Relaxed structures: Si2S3Se

In Si2S3Se, a fraction x of the Si atoms was replaced by Ge. Every composition used one cell of 12 atoms with 4 of these sites, and the atoms and the lattice relaxed.

Si2S3Se (P1), relaxed in r2SCAN+D3(BJ) (our DFT code):
12
Lattice="-5.6058 -2.7954 -0.0185 -2.8286 2.7951 -4.8595 2.7761 -5.5891 -4.84" pbc="T T T"
S -3.245 -5.59 -6.407
S -3.244 0 -6.408
S -1.279 -2.795 -5.353
S -6.885 -0.001 -5.373
Si -2.83 -7.003 -4.861
Si -2.83 -4.176 -4.861
Si -2.829 -1.413 -4.861
Si -2.829 1.413 -4.861
S 1.209 -5.589 -4.411
S -4.396 -2.795 -4.43
Se -2.384 -5.59 -3.143
Se -2.384 0 -3.144

Si2S3Se (started in P1), relaxed in rVV10 (our DFT code) (doubtful: it relaxed to a cell whose proportions differ from the given one's by over 8%):
{"group": "Cm", "cell": {"a": 11.136, "b": 5.671, "c": 5.563, "beta": 119.73}, "sites": [["S", "2a", 0.1142, 0, 0.8941], ["S", "2a", 0.3805, 0.5, 0.0909], ["S", "2a", 0.382, 0, 0.6757], ["Se", "2a", 0.1297, 0.5, 0.361], ["Si", "4b", 0.4998, 0.2529, 0.9993]]}

Si2S3Se (started in P1), relaxed in BEEF-vdW (VASP):
{"group": "Cm", "cell": {"a": 12.084, "b": 5.654, "c": 5.838, "beta": 118.53}, "sites": [["S", "2a", 0.1048, 0, 0.8996], ["S", "2a", 0.3893, 0.5, 0.0843], ["S", "2a", 0.3926, 0, 0.7009], ["Se", "2a", 0.1195, 0.5, 0.3351], ["Si", "4b", 0.4999, 0.253, 0.0001]]}

Si2S3Se (P1), relaxed in HSE06+D3(BJ) (our DFT code):
12
Lattice="-5.5223 -2.7844 -0.0865 -2.8453 2.7829 -4.7503 2.6714 -5.5589 -4.6572" pbc="T T T"
S -3.272 -5.562 -6.29
S -3.27 0.001 -6.293
S -6.821 -0.002 -5.325
S -1.301 -2.781 -5.235
Si -2.848 -1.404 -4.751
Si -2.846 1.407 -4.753
Si -2.851 -6.967 -4.748
Si -2.849 -4.156 -4.749
S -4.41 -2.779 -4.319
S 1.11 -5.558 -4.229
Se -2.397 -5.561 -3.039
Se -2.395 0.002 -3.042

Si2S3Se (P1), relaxed in optB88-vdW (SIESTA):
12
Lattice="-5.4411 -2.8604 0.0519 -2.6841 2.8588 -4.7587 2.7536 -5.7158 -4.8086" pbc="T T T"
S -3.083 -5.718 -6.349
S -3.081 0 -6.35
S -1.108 -2.859 -5.278
S -6.548 -0.002 -5.227
Si -2.686 -7.162 -4.764
Si -2.685 -4.273 -4.764
Si -2.684 -1.445 -4.765
Si -2.683 1.445 -4.765
S 1.168 -5.715 -4.341
S -4.271 -2.858 -4.29
Se -2.274 -5.718 -3.003
Se -2.272 0 -3.004

Si3GeS6Se2 (P1), relaxed in rVV10 (our DFT code) (doubtful: it relaxed to a cell whose proportions differ from the given one's by over 8%):
12
Lattice="-5.4574 -2.6931 -0.0703 -2.8653 2.8264 -4.741 2.9824 -6.0147 -5.0454" pbc="T T T"
Se -4.994 -3.057 -8.018
S -2.985 -5.818 -6.587
S -3.193 0.066 -6.433
S -1.083 -2.973 -5.465
Si -2.515 -7.281 -5.068
Si -2.628 -4.409 -4.98
Ge -2.709 -1.51 -4.869
Si -2.825 1.448 -4.805
S 1.407 -6.052 -4.599
S -4.274 -3.099 -4.469
Se -2.321 0.006 -3.061
S -3.899 -2.605 -0.591

Si3GeS6Se2 (P1), relaxed in HSE06+D3(BJ) (our DFT code):
12
Lattice="-5.4613 -2.7503 -0.078 -2.8378 2.8121 -4.7185 2.7764 -5.7313 -4.7708" pbc="T T T"
S -3.135 -5.671 -6.362
S -3.227 0.079 -6.323
S -1.194 -2.89 -5.293
Si -2.698 -7.084 -4.832
Si -2.743 -4.27 -4.806
Ge -2.779 -1.434 -4.761
Si -2.825 1.456 -4.745
S 1.218 -5.731 -4.336
S -4.345 -2.945 -4.34
Se -2.273 -5.689 -3.108
Se -2.357 0.059 -3.018
S -3.915 -2.707 -0.57

Si3GeS6Se2 (P1), relaxed in optB88-vdW (SIESTA):
12
Lattice="-5.364 -2.7244 -0.031 -2.7841 2.859 -4.6737 2.9449 -6.0323 -4.9738" pbc="T T T"
Se -4.867 -3.043 -7.847
S -2.913 -5.851 -6.511
S -3.107 0.076 -6.377
S -1.001 -2.983 -5.389
Si -2.454 -7.318 -4.966
Si -2.561 -4.424 -4.893
Ge -2.645 -1.509 -4.787
Si -2.743 1.466 -4.731
S 1.367 -6.065 -4.498
S -4.216 -3.109 -4.35
Se -2.267 0.022 -2.968
S -3.79 -2.644 -0.561

SiGeS3Se (P1), relaxed in r2SCAN+D3(BJ) (our DFT code) (doubtful):
12
Lattice="-5.4624 -2.704 -0.0037 -2.8039 2.8226 -4.7694 3.0225 -6.0031 -5.1259" pbc="T T T"
S -1.361 -3.298 -9.439
S -2.941 -5.739 -6.613
S -3.123 0.026 -6.433
S -1.057 -2.945 -5.479
S -6.701 0.116 -5.303
Ge -2.472 -7.277 -5.07
Si -2.586 -4.364 -5.008
Ge -2.654 -1.512 -4.89
Si -2.768 1.4 -4.828
S -4.202 -3.06 -4.493
Se -2.098 -5.795 -3.295
Se -2.28 -0.031 -3.115

SiGeS3Se (P1), relaxed in rVV10 (our DFT code) (doubtful: it relaxed to a cell whose proportions differ from the given one's by over 8%):
12
Lattice="-5.4076 -2.6597 -0.0724 -2.8779 2.8616 -4.7061 3.0753 -6.2032 -5.1113" pbc="T T T"
S -1.399 -3.498 -9.345
Se -4.896 -3.036 -7.995
S -2.896 -5.831 -6.658
S -3.169 0.032 -6.42
S -1.024 -2.986 -5.5
Ge -2.385 -7.408 -5.106
Si -2.549 -4.446 -5.023
Ge -2.658 -1.546 -4.867
Si -2.822 1.416 -4.785
S -4.201 -3.157 -4.473
Se -2.291 -0.035 -3.05
S -3.827 -2.645 -0.628

SiGeS3Se (P1), relaxed in BEEF-vdW (VASP):
12
Lattice="-6.0072 -2.8789 -0.0995 -3.1242 2.9189 -5.1872 2.9855 -5.8894 -5.1616" pbc="T T T"
S -3.481 -5.779 -6.816
S -3.532 0.065 -6.779
S -7.547 -0.016 -5.782
S -1.488 -2.981 -5.719
Ge -3.029 -7.319 -5.236
Si -3.066 -4.366 -5.243
Ge -3.08 -1.476 -5.199
Si -3.117 1.478 -5.206
S 1.377 -5.975 -4.756
S -4.681 -3.011 -4.818
Se -2.576 -5.78 -3.482
Se -2.628 0.063 -3.445

SiGeS3Se (P1), relaxed in HSE06+D3(BJ) (our DFT code):
12
Lattice="-5.3868 -2.6897 -0.0736 -2.8358 2.8272 -4.6787 2.904 -5.9494 -4.9009" pbc="T T T"
S -1.508 -3.238 -9.126
S -2.989 -5.695 -6.471
S -3.166 0.038 -6.324
S -1.096 -2.912 -5.347
Ge -2.516 -7.216 -4.925
Si -2.624 -4.322 -4.878
Ge -2.692 -1.483 -4.777
Si -2.801 1.412 -4.73
S -4.236 -3.021 -4.373
Se -2.13 -5.734 -3.166
Se -2.306 -0.001 -3.018
S -3.823 -2.696 -0.594

SiGeS3Se (P1), relaxed in optB88-vdW (SIESTA):
12
Lattice="-5.3389 -2.682 -0.0681 -2.8368 2.8804 -4.6444 3.0313 -6.2325 -5.0389" pbc="T T T"
S -1.41 -3.511 -9.189
Se -4.838 -3.047 -7.851
S -2.863 -5.864 -6.607
S -3.127 0.034 -6.376
S -0.975 -3.004 -5.438
Ge -2.362 -7.45 -5.033
Si -2.514 -4.472 -4.954
Ge -2.627 -1.553 -4.802
Si -2.779 1.425 -4.723
S -4.177 -3.176 -4.382
Se -2.266 -0.03 -2.975
S -3.742 -2.669 -0.631

SiGe3S6Se2 (P1), relaxed in rVV10 (our DFT code) (doubtful: it relaxed to a cell whose proportions differ from the given one's by over 8%):
12
Lattice="-5.3754 -2.6876 -0.0626 -2.8458 2.8616 -4.6911 3.1105 -6.3453 -5.1871" pbc="T T T"
S -1.329 -3.671 -9.402
Se -4.817 -3.272 -7.99
S -2.837 -6.036 -6.75
S -3.112 0.021 -6.426
S -0.938 -2.972 -5.53
Ge -2.327 -7.597 -5.174
Ge -2.492 -4.559 -5.047
Ge -2.606 -1.571 -4.882
Si -2.784 1.396 -4.779
S -4.188 -3.152 -4.485
Se -2.259 -0.063 -3.052
S -3.798 -2.684 -0.622

SiGe3S6Se2 (P1), relaxed in HSE06+D3(BJ) (our DFT code):
12
Lattice="-5.3497 -2.7057 -0.0492 -2.7951 2.8299 -4.6629 2.9576 -6.0828 -4.9873" pbc="T T T"
S -1.41 -3.395 -9.192
Se -4.855 -3.107 -7.845
S -2.907 -5.873 -6.55
S -3.103 0.028 -6.326
S -1.005 -2.897 -5.38
Ge -2.432 -7.382 -4.988
Ge -2.552 -4.419 -4.903
Ge -2.628 -1.502 -4.787
Si -2.755 1.395 -4.725
S -4.195 -3.02 -4.376
Se -2.263 -0.021 -3.018
S -3.79 -2.723 -0.579

SiGe3S6Se2 (P1), relaxed in optB88-vdW (SIESTA) (doubtful: it relaxed to a cell whose proportions differ from the given one's by over 8%):
12
Lattice="-5.3275 -2.6653 -0.0903 -2.8952 2.9356 -4.643 3.0915 -6.3595 -5.0057" pbc="T T T"
S -1.407 -3.628 -9.143
Se -4.839 -3.147 -7.809
S -2.856 -6.035 -6.64
S -3.165 0.063 -6.365
S -0.929 -2.918 -5.445
Ge -2.319 -7.579 -5.029
Ge -2.485 -4.525 -4.943
Ge -2.63 -1.523 -4.797
Si -2.82 1.46 -4.718
S -4.207 -3.124 -4.366
Se -2.263 0.016 -2.976
S -3.739 -2.651 -0.656

Ge2S3Se (P1), relaxed in r2SCAN+D3(BJ) (our DFT code):
12
Lattice="-5.3571 -2.7508 0.084 -2.6596 2.8297 -4.7511 3.1209 -6.2604 -5.3585" pbc="T T T"
Se -4.605 -3.273 -8.118
S -2.72 -6.002 -6.757
S -2.931 -0.082 -6.496
S -0.858 -3.022 -5.55
Ge -2.272 -7.542 -5.202
Ge -2.407 -4.557 -5.083
S 1.514 -6.324 -4.887
Ge -2.484 -1.622 -4.941
Ge -2.618 1.363 -4.821
S -4.054 -3.154 -4.541
Se -2.157 -0.182 -3.105
S -3.767 -2.682 -0.454

Ge2S3Se (P1), relaxed in rVV10 (our DFT code) (doubtful: it relaxed to a cell whose proportions differ from the given one's by over 8%):
12
Lattice="-5.3092 -2.7987 -0.0561 -2.6848 2.7341 -4.6978 3.036 -6.5361 -5.5244" pbc="T T T"
Se -4.724 -3.697 -8.227
S -2.697 -6.211 -7.018
S -2.903 -0.177 -6.577
S -0.84 -3.229 -5.618
Ge -2.302 -7.833 -5.469
Ge -2.443 -4.798 -5.248
S -6.355 0.007 -5.233
S 1.382 -6.597 -5.119
Ge -2.507 -1.799 -5.028
Ge -2.649 1.237 -4.807
S -4.133 -3.361 -4.734
Se -2.245 -0.397 -3.088

Ge2S3Se (P1), relaxed in HSE06+D3(BJ) (our DFT code):
12
Lattice="-5.2976 -2.722 -0.0052 -2.7281 2.8401 -4.6477 3.0095 -6.2109 -5.0913" pbc="T T T"
Se -4.709 -3.189 -7.867
S -2.797 -5.952 -6.592
S -3.017 -0.066 -6.368
S -0.924 -2.976 -5.413
Ge -2.329 -7.472 -5.035
Ge -2.462 -4.505 -4.936
Ge -2.549 -1.586 -4.81
Ge -2.682 1.382 -4.711
S 1.411 -6.277 -4.61
S -4.106 -3.113 -4.39
Se -2.2 -0.142 -2.995
S -3.714 -2.652 -0.546
